Relaxed structures: PbRuO3

Hydrostatic pressure was applied to PbRuO3. The atoms and the lattice relaxed at each pressure.

PbRuO3 (P21/m), relaxed in HSE06+D3 (VASP):
{"group": "P2_1/m", "cell": {"a": 6.596, "b": 3.146, "c": 6.612, "beta": 106.89}, "sites": [["O", "2e", 0.0893, 0.75, 0.8194], ["O", "2e", 0.1918, 0.75, 0.4735], ["O", "2e", 0.4097, 0.25, 0.8124], ["Pb", "2e", 0.3224, 0.25, 0.1404], ["Ru", "2e", 0.1153, 0.25, 0.6391]]}

PbRuO3 (P21/m), relaxed in rVV10 (our DFT code):
{"group": "P2_1/m", "cell": {"a": 6.577, "b": 3.24, "c": 6.627, "beta": 104.96}, "sites": [["O", "2e", 0.1734, 0.75, 0.9107], ["O", "2e", 0.1937, 0.25, 0.5871], ["O", "2e", 0.4682, 0.25, 0.1942], ["Pb", "2e", 0.1515, 0.75, 0.3184], ["Ru", "2e", 0.3571, 0.25, 0.8809]]}

PbRuO3 (P21/m), relaxed in r2SCAN+D3(BJ) (our DFT code):
{"group": "P2_1/m", "cell": {"a": 6.527, "b": 3.171, "c": 6.567, "beta": 105.86}, "sites": [["O", "2e", 0.1753, 0.75, 0.9111], ["O", "2e", 0.1885, 0.25, 0.5888], ["O", "2e", 0.4721, 0.25, 0.1942], ["Pb", "2e", 0.1479, 0.75, 0.3217], ["Ru", "2e", 0.3579, 0.25, 0.8836]]}

PbRuO3 (P21/m), at 2 GPa, relaxed in HSE06+D3 (VASP):
{"group": "P2_1/m", "cell": {"a": 6.504, "b": 3.139, "c": 6.538, "beta": 106.21}, "sites": [["O", "2e", 0.1769, 0.75, 0.9108], ["O", "2e", 0.1897, 0.25, 0.5897], ["O", "2e", 0.4708, 0.25, 0.1933], ["Pb", "2e", 0.1449, 0.75, 0.3204], ["Ru", "2e", 0.3601, 0.25, 0.8839]]}

PbRuO3 (P21/m), at 2 GPa, relaxed in rVV10 (our DFT code):
{"group": "P2_1/m", "cell": {"a": 6.49, "b": 3.232, "c": 6.589, "beta": 104.7}, "sites": [["O", "2e", 0.1701, 0.75, 0.9101], ["O", "2e", 0.1949, 0.25, 0.5863], ["O", "2e", 0.4665, 0.25, 0.1954], ["Pb", "2e", 0.1547, 0.75, 0.317], ["Ru", "2e", 0.3564, 0.25, 0.8801]]}

PbRuO3 (P21/m), at 2 GPa, relaxed in r2SCAN+D3(BJ) (our DFT code):
{"group": "P2_1/m", "cell": {"a": 6.435, "b": 3.164, "c": 6.522, "beta": 105.44}, "sites": [["O", "2e", 0.1718, 0.75, 0.9109], ["O", "2e", 0.1899, 0.25, 0.5882], ["O", "2e", 0.4701, 0.25, 0.1956], ["Pb", "2e", 0.1517, 0.75, 0.3202], ["Ru", "2e", 0.3571, 0.25, 0.8828]]}

PbRuO3 (P21/m), at 4 GPa, relaxed in HSE06+D3 (VASP):
{"group": "P2_1/m", "cell": {"a": 6.42, "b": 3.132, "c": 6.495, "beta": 105.76}, "sites": [["O", "2e", 0.1738, 0.75, 0.9109], ["O", "2e", 0.1909, 0.25, 0.5892], ["O", "2e", 0.4691, 0.25, 0.1947], ["Pb", "2e", 0.1484, 0.75, 0.3191], ["Ru", "2e", 0.3594, 0.25, 0.8833]]}

PbRuO3 (P21/m), at 4 GPa, relaxed in rVV10 (our DFT code):
{"group": "P2_1/m", "cell": {"a": 6.417, "b": 3.224, "c": 6.557, "beta": 104.54}, "sites": [["O", "2e", 0.1672, 0.75, 0.9098], ["O", "2e", 0.1953, 0.25, 0.5857], ["O", "2e", 0.4656, 0.25, 0.1966], ["Pb", "2e", 0.1575, 0.75, 0.3163], ["Ru", "2e", 0.3556, 0.25, 0.8796]]}

PbRuO3 (P21/m), at 4 GPa, relaxed in r2SCAN+D3(BJ) (our DFT code):
{"group": "P2_1/m", "cell": {"a": 6.361, "b": 3.157, "c": 6.486, "beta": 105.16}, "sites": [["O", "2e", 0.1689, 0.75, 0.9109], ["O", "2e", 0.1906, 0.25, 0.5876], ["O", "2e", 0.469, 0.25, 0.1969], ["Pb", "2e", 0.1548, 0.75, 0.3192], ["Ru", "2e", 0.3563, 0.25, 0.8823]]}

PbRuO3 (P21/m), at 6 GPa, relaxed in HSE06+D3 (VASP):
{"group": "P2_1/m", "cell": {"a": 6.351, "b": 3.126, "c": 6.459, "beta": 105.46}, "sites": [["O", "2e", 0.1711, 0.75, 0.9109], ["O", "2e", 0.1916, 0.25, 0.5887], ["O", "2e", 0.468, 0.25, 0.1959], ["Pb", "2e", 0.1512, 0.75, 0.3182], ["Ru", "2e", 0.3587, 0.25, 0.8828]]}

PbRuO3 (P21/m), at 6 GPa, relaxed in rVV10 (our DFT code):
{"group": "P2_1/m", "cell": {"a": 6.355, "b": 3.216, "c": 6.528, "beta": 104.45}, "sites": [["O", "2e", 0.1645, 0.75, 0.9098], ["O", "2e", 0.1953, 0.25, 0.5852], ["O", "2e", 0.4652, 0.25, 0.1978], ["Pb", "2e", 0.16, 0.75, 0.3159], ["Ru", "2e", 0.3547, 0.25, 0.8793]]}

PbRuO3 (P21/m), at 6 GPa, relaxed in r2SCAN+D3(BJ) (our DFT code):
{"group": "P2_1/m", "cell": {"a": 6.298, "b": 3.151, "c": 6.454, "beta": 104.98}, "sites": [["O", "2e", 0.1662, 0.75, 0.9109], ["O", "2e", 0.1909, 0.25, 0.5871], ["O", "2e", 0.4683, 0.25, 0.1981], ["Pb", "2e", 0.1575, 0.75, 0.3186], ["Ru", "2e", 0.3555, 0.25, 0.8819]]}

PbRuO3 (P21/m), at 8 GPa, relaxed in HSE06+D3 (VASP):
{"group": "P2_1/m", "cell": {"a": 6.292, "b": 3.12, "c": 6.427, "beta": 105.24}, "sites": [["O", "2e", 0.1687, 0.75, 0.911], ["O", "2e", 0.1918, 0.25, 0.5882], ["O", "2e", 0.4673, 0.25, 0.1971], ["Pb", "2e", 0.1538, 0.75, 0.3177], ["Ru", "2e", 0.3579, 0.25, 0.8825]]}

PbRuO3 (P21/m), at 8 GPa, relaxed in rVV10 (our DFT code):
{"group": "P2_1/m", "cell": {"a": 6.301, "b": 3.209, "c": 6.5, "beta": 104.41}, "sites": [["O", "2e", 0.1621, 0.75, 0.9098], ["O", "2e", 0.1948, 0.25, 0.5848], ["O", "2e", 0.4652, 0.25, 0.199], ["Pb", "2e", 0.1624, 0.75, 0.3157], ["Ru", "2e", 0.3538, 0.25, 0.8792]]}

PbRuO3 (P21/m), at 8 GPa, relaxed in r2SCAN+D3(BJ) (our DFT code):
{"group": "P2_1/m", "cell": {"a": 6.243, "b": 3.146, "c": 6.426, "beta": 104.87}, "sites": [["O", "2e", 0.1638, 0.75, 0.911], ["O", "2e", 0.1907, 0.25, 0.5866], ["O", "2e", 0.4681, 0.25, 0.1993], ["Pb", "2e", 0.16, 0.75, 0.3182], ["Ru", "2e", 0.3547, 0.25, 0.8817]]}
